Relaxed structures: MnPtTe

A uniaxial stress strained MnPtTe along [1-100]. Positive strain is tensile. The atoms and the rest of the lattice relaxed, so that the only stress is the imposed one.

MnPtTe (R3m), spin-polarized, relaxed in r2SCAN (VASP):
{"group": "R3m", "cell": {"a": 4.462, "c": 10.945}, "sites": [["Mn", "3a", 0, 0, 0], ["Pt", "3a", 0, 0, 0.7493], ["Te", "3a", 0, 0, 0.5007]]}

MnPtTe (R3m), -0.5% uniaxial strain along [1-100], spin-polarized, relaxed in r2SCAN (VASP):
{"group": "Cm", "cell": {"a": 7.692, "b": 4.474, "c": 4.463, "beta": 125.06}, "sites": [["Mn", "2a", 0.0007, 0, 0.9992], ["Pt", "2a", 0.2495, 0.5, 0.2477], ["Te", "2a", 0.4998, 0, 0.5032]]}

MnPtTe (R3m), -0.5% uniaxial strain along [1-100], spin-polarized, relaxed in PBEsol (VASP):
{"group": "Cm", "cell": {"a": 7.598, "b": 4.423, "c": 4.41, "beta": 125.07}, "sites": [["Mn", "2a", 0.0008, 0, 0.9993], ["Pt", "2a", 0.2494, 0.5, 0.2476], ["Te", "2a", 0.4998, 0, 0.5031]]}

MnPtTe (R3m), -1% uniaxial strain along [1-100], spin-polarized, relaxed in r2SCAN (VASP):
{"group": "Cm", "cell": {"a": 7.653, "b": 4.485, "c": 4.462, "beta": 124.91}, "sites": [["Mn", "2a", 0.0012, 0, 0.9982], ["Pt", "2a", 0.2497, 0.5, 0.2475], ["Te", "2a", 0.4991, 0, 0.5044]]}

MnPtTe (R3m), -1% uniaxial strain along [1-100], spin-polarized, relaxed in PBEsol (VASP):
{"group": "Cm", "cell": {"a": 7.56, "b": 4.436, "c": 4.408, "beta": 124.94}, "sites": [["Mn", "2a", 0.0016, 0, 0.9987], ["Pt", "2a", 0.2494, 0.5, 0.2474], ["Te", "2a", 0.499, 0, 0.5039]]}

MnPtTe (R3m), -1.5% uniaxial strain along [1-100], spin-polarized, relaxed in r2SCAN (VASP):
{"group": "Cm", "cell": {"a": 7.615, "b": 4.496, "c": 4.462, "beta": 124.77}, "sites": [["Mn", "2a", 0.0017, 0, 0.9973], ["Pt", "2a", 0.2499, 0.5, 0.2473], ["Te", "2a", 0.4984, 0, 0.5054]]}

MnPtTe (R3m), -1.5% uniaxial strain along [1-100], spin-polarized, relaxed in PBEsol (VASP):
{"group": "Cm", "cell": {"a": 7.521, "b": 4.449, "c": 4.406, "beta": 124.81}, "sites": [["Mn", "2a", 0.0024, 0, 0.998], ["Pt", "2a", 0.2495, 0.5, 0.2472], ["Te", "2a", 0.4981, 0, 0.5047]]}

MnPtTe (R3m), -1.5% uniaxial strain along [1-100], other dimensions held, spin-polarized, relaxed in r2SCAN (VASP):
{"group": "Cm", "cell": {"a": 7.615, "b": 4.463, "c": 4.444, "beta": 124.83}, "sites": [["Mn", "2a", 0.001, 0, 0.9976], ["Pt", "2a", 0.2497, 0.5, 0.2474], ["Te", "2a", 0.4993, 0, 0.505]]}

MnPtTe (R3m), -1.5% uniaxial strain along [1-100], other dimensions held, spin-polarized, relaxed in PBEsol (VASP):
{"group": "Cm", "cell": {"a": 7.521, "b": 4.409, "c": 4.391, "beta": 124.82}, "sites": [["Mn", "2a", 0.0013, 0, 0.9978], ["Pt", "2a", 0.2493, 0.5, 0.2472], ["Te", "2a", 0.4994, 0, 0.5051]]}
